Relaxed structures: Ti2SnS6

In Ti2SnS6, one Ti atom in 6 was replaced by In or Bi. All runs used one cell of 27 atoms, in which the atoms and the lattice relaxed.

In substituting for Ti in Ti2SnS6 (P-31m), 1 in 6, relaxed in r2SCAN+D3(BJ) (VASP):
{"group": "R32", "cell": {"a": 10.685, "c": 16.991}, "sites": [["In", "3a", 0, 0, 0], ["S", "18f", 0.0996, 0.2173, 0.583], ["S", "18f", 0.1002, 0.5417, 0.5825], ["S", "18f", 0.1042, 0.2152, 0.2518], ["Sn", "9d", 0, 0.6694, 0], ["Ti", "6c", 0, 0, 0.3379], ["Ti", "9d", 0, 0.3433, 0]]}

In substituting for Ti in Ti2SnS6 (P-31m), 1 in 6, relaxed in rev-vdW-DF2 (VASP):
{"group": "R32", "cell": {"a": 10.71, "c": 16.846}, "sites": [["In", "3a", 0, 0, 0], ["S", "18f", 0.0969, 0.216, 0.5815], ["S", "18f", 0.0992, 0.5378, 0.5814], ["S", "18f", 0.1032, 0.2132, 0.2491], ["Sn", "9d", 0, 0.6709, 0], ["Ti", "6c", 0, 0, 0.3387], ["Ti", "9d", 0, 0.3508, 0]]}

Bi substituting for Ti in Ti2SnS6 (P-31m), 1 in 6, relaxed in r2SCAN+D3(BJ) (VASP):
{"group": "R32", "cell": {"a": 10.71, "c": 17.395}, "sites": [["Bi", "3a", 0, 0, 0], ["S", "18f", 0.094, 0.5384, 0.5829], ["S", "18f", 0.1003, 0.2181, 0.5843], ["S", "18f", 0.1034, 0.214, 0.2536], ["Sn", "9d", 0, 0.6661, 0], ["Ti", "6c", 0, 0, 0.3411], ["Ti", "9d", 0, 0.3465, 0]]}

Bi substituting for Ti in Ti2SnS6 (P-31m), 1 in 6, relaxed in rev-vdW-DF2 (VASP):
{"group": "R32", "cell": {"a": 10.779, "c": 16.995}, "sites": [["Bi", "3a", 0, 0, 0], ["S", "18f", 0.0915, 0.5343, 0.5801], ["S", "18f", 0.0974, 0.2164, 0.582], ["S", "18f", 0.103, 0.2136, 0.2513], ["Sn", "9d", 0, 0.6664, 0], ["Ti", "6c", 0, 0, 0.3399], ["Ti", "9d", 0, 0.3452, 0]]}
